Relaxed structures: C6H4F4I2N2

In C6H4F4I2N2, every I atom was replaced by Cl or Br. Each began in the structure of C6H4F4I2N2, and the atoms and the lattice relaxed within its symmetry.

C6H4F4I2N2 (P-1), relaxed in HSE06+D3 (VASP):
{"group": "P-1", "cell": {"a": 6.203, "b": 6.632, "c": 7.398, "alpha": 106.43, "beta": 107.13, "gamma": 95.53}, "sites": [["C", "2i", 0.0171, 0.8911, 0.0129], ["C", "2i", 0.3575, 0.5799, 0.5922], ["C", "2i", 0.4419, 0.6823, 0.4804], ["F", "2i", 0.0384, 0.2566, 0.1713], ["F", "2i", 0.243, 0.9047, 0.1098], ["H", "2i", 0.2416, 0.6464, 0.6669], ["H", "2i", 0.3916, 0.8298, 0.4641], ["I", "2i", 0.1846, 0.215, 0.8267], ["N", "2i", 0.4155, 0.3974, 0.6114]]}

C6H4F4I2N2 (P-1), relaxed in rVV10 (our DFT code):
{"group": "P-1", "cell": {"a": 6.082, "b": 6.504, "c": 7.347, "alpha": 107.64, "beta": 108.14, "gamma": 94.6}, "sites": [["C", "2i", 0.0183, 0.8872, 0.0088], ["C", "2i", 0.3581, 0.5956, 0.594], ["C", "2i", 0.4439, 0.6871, 0.4745], ["F", "2i", 0.045, 0.2639, 0.1857], ["F", "2i", 0.2548, 0.8986, 0.1053], ["H", "2i", 0.243, 0.6738, 0.6698], ["H", "2i", 0.3948, 0.8376, 0.4523], ["I", "2i", 0.1864, 0.2299, 0.8269], ["N", "2i", 0.414, 0.4079, 0.619]]}

C6H4F4I2N2 (P-1), relaxed in r2SCAN+D3(BJ) (our DFT code):
{"group": "P-1", "cell": {"a": 6.231, "b": 6.341, "c": 7.401, "alpha": 106.76, "beta": 108.9, "gamma": 93.16}, "sites": [["C", "2i", 0.0093, 0.8829, 0.0087], ["C", "2i", 0.3615, 0.5774, 0.599], ["C", "2i", 0.4326, 0.6931, 0.4896], ["F", "2i", 0.059, 0.2666, 0.1789], ["F", "2i", 0.2314, 0.8738, 0.104], ["H", "2i", 0.2488, 0.6416, 0.6793], ["H", "2i", 0.3746, 0.8491, 0.4812], ["I", "2i", 0.1982, 0.2078, 0.8289], ["N", "2i", 0.4287, 0.384, 0.6092]]}

C6H4F4Cl2N2 (P-1), relaxed in rVV10 (our DFT code):
{"group": "P-1", "cell": {"a": 5.702, "b": 5.788, "c": 7.601, "alpha": 105.53, "beta": 106.54, "gamma": 95.73}, "sites": [["C", "2i", 0.0096, 0.8785, 0.0256], ["C", "2i", 0.3335, 0.5392, 0.5926], ["C", "2i", 0.4169, 0.7106, 0.5138], ["Cl", "2i", 0.1668, 0.1573, 0.8214], ["F", "2i", 0.0764, 0.3134, 0.1418], ["F", "2i", 0.2532, 0.8763, 0.1123], ["H", "2i", 0.1985, 0.5736, 0.6688], ["H", "2i", 0.3476, 0.8814, 0.5265], ["N", "2i", 0.4152, 0.3273, 0.579]]}

C6H4F4Cl2N2 (P-1), relaxed in r2SCAN+D3(BJ) (our DFT code):
{"group": "P-1", "cell": {"a": 5.785, "b": 5.799, "c": 7.594, "alpha": 107.46, "beta": 104.78, "gamma": 95.29}, "sites": [["C", "2i", 0.1218, 0.9926, 0.975], ["C", "2i", 0.2892, 0.5785, 0.4832], ["C", "2i", 0.4628, 0.6617, 0.4084], ["Cl", "2i", 0.1532, 0.1672, 0.8256], ["F", "2i", 0.1293, 0.7577, 0.8865], ["F", "2i", 0.3067, 0.0782, 0.1396], ["H", "2i", 0.1178, 0.6436, 0.4681], ["H", "2i", 0.4299, 0.7931, 0.3331], ["N", "2i", 0.3256, 0.4157, 0.575]]}

C6H4F4Br2N2 (P-1), relaxed in rVV10 (our DFT code):
{"group": "P-1", "cell": {"a": 5.927, "b": 5.977, "c": 7.452, "alpha": 106.37, "beta": 107.88, "gamma": 94.74}, "sites": [["Br", "2i", 0.188, 0.1804, 0.8217], ["C", "2i", 0.0103, 0.8804, 0.0206], ["C", "2i", 0.3471, 0.5597, 0.5977], ["C", "2i", 0.4229, 0.7048, 0.5015], ["F", "2i", 0.063, 0.2996, 0.1576], ["F", "2i", 0.2459, 0.8804, 0.1189], ["H", "2i", 0.223, 0.6103, 0.6774], ["H", "2i", 0.3568, 0.87, 0.5033], ["N", "2i", 0.4232, 0.3539, 0.5964]]}

C6H4F4Br2N2 (P-1), relaxed in r2SCAN+D3(BJ) (our DFT code):
{"group": "P-1", "cell": {"a": 5.894, "b": 5.998, "c": 7.559, "alpha": 108.69, "beta": 105.55, "gamma": 94.65}, "sites": [["Br", "2i", 0.1699, 0.1869, 0.8251], ["C", "2i", 0.1212, 0.9926, 0.9794], ["C", "2i", 0.2932, 0.5762, 0.4925], ["C", "2i", 0.45, 0.6518, 0.4062], ["F", "2i", 0.1277, 0.7649, 0.8825], ["F", "2i", 0.2989, 0.0703, 0.1507], ["H", "2i", 0.1255, 0.6406, 0.4852], ["H", "2i", 0.4068, 0.7753, 0.3295], ["N", "2i", 0.3424, 0.4236, 0.5864]]}

C6H4F4Br2N2 (P-1), held on the lattice of C6H4F4I2N2, relaxed in HSE06+D3 (VASP):
{"group": "P-1", "cell": {"a": 6.196, "b": 6.611, "c": 7.422, "alpha": 106.53, "beta": 106.99, "gamma": 95.53}, "sites": [["Br", "2i", 0.175, 0.1774, 0.8332], ["C", "2i", 0.0159, 0.8932, 0.0211], ["C", "2i", 0.3577, 0.5584, 0.5996], ["C", "2i", 0.4299, 0.6829, 0.4979], ["F", "2i", 0.0372, 0.2666, 0.1538], ["F", "2i", 0.238, 0.9093, 0.1252], ["H", "2i", 0.2415, 0.6084, 0.6806], ["H", "2i", 0.3703, 0.8317, 0.4973], ["N", "2i", 0.4272, 0.3747, 0.602]]}

C6H4F4Br2N2 (P-1), held on the lattice of C6H4F4I2N2, relaxed in rVV10 (our DFT code):
{"group": "P-1", "cell": {"a": 6.123, "b": 6.445, "c": 7.335, "alpha": 107.68, "beta": 108.43, "gamma": 93.88}, "sites": [["Br", "2i", 0.1798, 0.1797, 0.8275], ["C", "2i", 0.0148, 0.8887, 0.0197], ["C", "2i", 0.3588, 0.566, 0.6047], ["C", "2i", 0.4301, 0.6927, 0.502], ["F", "2i", 0.0471, 0.2791, 0.164], ["F", "2i", 0.2441, 0.8973, 0.1261], ["H", "2i", 0.2438, 0.6219, 0.6896], ["H", "2i", 0.3703, 0.849, 0.5049], ["N", "2i", 0.4278, 0.372, 0.6033]]}

C6H4F4Br2N2 (P-1), held on the lattice of C6H4F4I2N2, relaxed in r2SCAN+D3(BJ) (our DFT code):
{"group": "P-1", "cell": {"a": 6.229, "b": 6.364, "c": 7.399, "alpha": 106.9, "beta": 109.04, "gamma": 93.61}, "sites": [["Br", "2i", 0.1774, 0.1707, 0.8303], ["C", "2i", 0.0123, 0.8872, 0.0191], ["C", "2i", 0.3617, 0.5575, 0.603], ["C", "2i", 0.4301, 0.6944, 0.5083], ["F", "2i", 0.0532, 0.2775, 0.159], ["F", "2i", 0.2332, 0.8891, 0.123], ["H", "2i", 0.2488, 0.6067, 0.6868], ["H", "2i", 0.3711, 0.8525, 0.5166], ["N", "2i", 0.4308, 0.362, 0.595]]}
